Monoclinic WBC from first principles

This crystal was built from WB2 (R-3m) by making a 1 + 1 superlattice of B and C (11-20) planes.

Our DFT code relaxed the cell in r2SCAN, with our DFT code's soft PAW datasets, plane waves to 500 eV, Gaussian smearing of 0.1 eV. A copy was also relaxed with the hybrid HSE06 (our DFT code) and PBEsol (our DFT code).

Computing times, on virtual CPUs of a shared AMD EPYC server
Method | k-points | One run
r2SCAN (our DFT code) | 12×9×8 | 38 s on 1 CPU
r2SCAN (GPAW) | 12×9×8 | not given
PBEsol (our DFT code) | 12×9×8 | 27 s on 1 CPU
r2SCAN+SOC (our DFT code) | 12×9×8 | 90 s on 1 CPU
HISS (our DFT code) | 11×9×8 | 43 s on 4 CPUs
HSE06 (our DFT code) | 11×9×8 | 40 s on 4 CPUs
RPA@r2SCAN (VASP) | n/a | not given
One run is the wall time to compute the 6-atom cell from scratch, at fixed geometry with those k-points, plus any analysis of its bands, orbitals and charges, which differs between methods. The RPA's time for a cell covers about twenty starts of its program, on the primitive cell and several k-meshes, which count as one run.

The formation energy's elemental references include diamond-cubic C. HSE06 tends to make a metal's bands too wide and its moments too large, so a GGA is often nearer to measurement. The density of states is a broadened average over interpolated bands, and can be 20% or more from the value at the Fermi level itself.

The crystal is monoclinic (P2/m). Its primitive cell in JSON:
{"lattice_angstrom": [[0.0, 0.0, 2.8083], [4.2519, 0.0856, 0.0], [-1.9529, 4.4605, 0.0]], "species": ["C", "C", "B", "B", "W", "W"], "fractional": [[0.0, 0.4397, 0.8209], [0.0, 0.5603, 0.1791], [0.5, 0.4339, 0.3021], [0.5, 0.5661, 0.6979], [0.0, 0.0, 0.0], [0.5, 0.0, 0.5]]}

Property | Method and value
Formation energy (eV/atom) | r2SCAN gives 0.080, HSE06 gives 0.094, PBEsol gives 0.026
Volume per atom (Å³) | r2SCAN gives 8.96, HSE06 gives 8.85, PBEsol gives 8.85
Bulk modulus (GPa) | PBEsol gives 363
Density of states within 0.4 eV of E_F (states/eV per atom) | r2SCAN gives 0.29, HSE06 gives 0.24, PBEsol gives 0.31
Shear modulus (GPa) | PBEsol gives 258
Debye temperature from elasticity (K) | PBEsol gives 710

It has no band gap in r2SCAN, and the states at the Fermi level are mainly W d. It has none in HISS or HSE06 either.

At 0 K, PBEsol finds no imaginary vibration at the zone centre. In r2SCAN it is unstable against its elements. The RPA's numerical error is about 5 meV per atom in a crystal with a clear gap and 15 in one without, or at times three times that, so it doesn't resolve smaller differences. In RPA@r2SCAN (VASP), at the r2SCAN geometry, this crystal's formation energy from the elements is 0.084 eV/atom.